Trigonal NaRuTeO6 from first principles

NaRuTeO6 was modelled from KRuTeO6 (P312) by replacing K by Na.

Method
Our DFT code relaxed the cell in HSE06, with our DFT code's soft PAW datasets, plane waves to 420 eV, Gaussian smearing of 0.1 eV, and energies, forces and stresses corrected to twice the k-points along each axis by r2SCAN's change. That geometry also served for r2SCAN+SOC (VASP). A copy was also relaxed with r2SCAN (our DFT code).

Computing times, on virtual CPUs of a shared AMD EPYC server
Method | k-points | One run
HSE06 (our DFT code) | 3×3×3 | 57 s on 1 CPU
r2SCAN (our DFT code) | 7×7×6 | 69 s on 1 CPU
r2SCAN+SOC (VASP) | 7×7×6 | not given
SCAN (VASP) | 7×7×6 | not given
SCAN+rVV10 (VASP) | 7×7×6 | not given
HSEsol (our DFT code) | 3×3×3 | 60 s on 1 CPU
PBEsol+DMFT (w2dynamics) | 8×8×6 | not given
One run is the wall time to compute the 9-atom cell from scratch, at fixed geometry with those k-points, plus any analysis of its bands, orbitals and charges, which differs between methods. Semilocal runs correct the energies, forces and stresses of HSE06 (our DFT code) and HSEsol (our DFT code) for a coarse k-mesh, and a single run's time leaves them out. DMFT's k-points and times are for primitive cells, which can have fewer atoms, and one run covers its bands and all the iterations of its loop.

The HSE06 k-mesh is coarse, which can put its gap about 0.05 eV off. Bulk NaRuTeO6 was computed with parallel spins. At its relaxed geometry under PBEsol, the lower of two antiparallel starts ends about 80 meV per magnetic atom lower, so the moment, gap and stability given are not the ground state's.

Structure
The crystal is trigonal (P312). Its primitive cell in fractional coordinates:
a, b, c = 5.147, 5.147, 5.208 Å; α, β, γ = 90°, 90°, 120°
O 0.3749 0.0019 0.7028
O 0.9981 0.373 0.7028
O 0.627 0.6251 0.7028
O 0.9981 0.6251 0.2972
O 0.627 0.0019 0.2972
O 0.3749 0.373 0.2972
Na 0 0 0
Ru 0.3333 0.6667 0.5
Te 0.6667 0.3333 0.5

Stability
At 0 K, PBEsol in our DFT code finds no imaginary vibration at the zone centre.

Properties
Property | Method and value
Band gap (eV) | HSE06 gives 1.83, r2SCAN gives 0.55, r2SCAN+SOC gives 0.53
Formation energy (eV/atom) | HSE06 gives −1.118, r2SCAN gives −1.256
Spin moment per atom (μB) | HSE06 gives 0.33, r2SCAN gives 0.33, r2SCAN+SOC gives 0.33
Volume per atom (Å³) | HSE06 gives 13.28, r2SCAN gives 13.09

Local-orbital PBEsol in the program CP2K disagrees on the band gap, giving 0.00 eV. LDA in the program GPAW disagrees on the band gap, giving 0.00 eV. Dynamical mean-field theory (PBEsol+DMFT in w2dynamics; U = 4.8 eV and J = 0.62 eV on Ru d; a static U of 8 eV on O p and 2 eV on Te p) describes the paramagnet at 600 K. Such results depend on U and J, and a gap is typically 0.6 eV off. The paramagnet is an insulator, whose states are 47% Ru d just below the gap and 73% just above. It has a gap of about 1.0 eV and unscreened d moments of up to 2.4 μB.